Relaxed structures: Ni3C

In Ni3C, every C atom was replaced by B, Si or Ge. Each began in the structure of Ni3C, and the atoms and the lattice relaxed within its symmetry.

Ni3C (R-3c), relaxed in PBE (VASP):
{"group": "R-3c", "cell": {"a": 4.598, "c": 12.992}, "sites": [["C", "6b", 0, 0, 0], ["Ni", "18e", 0, 0.3291, 0.75]]}

Ni3B (R-3c), held on the lattice of Ni3C, relaxed in PBE (VASP):
{"group": "R-3c", "cell": {"a": 4.598, "c": 12.992}, "sites": [["B", "6b", 0, 0, 0], ["Ni", "18e", 0, 0.3116, 0.25]]}
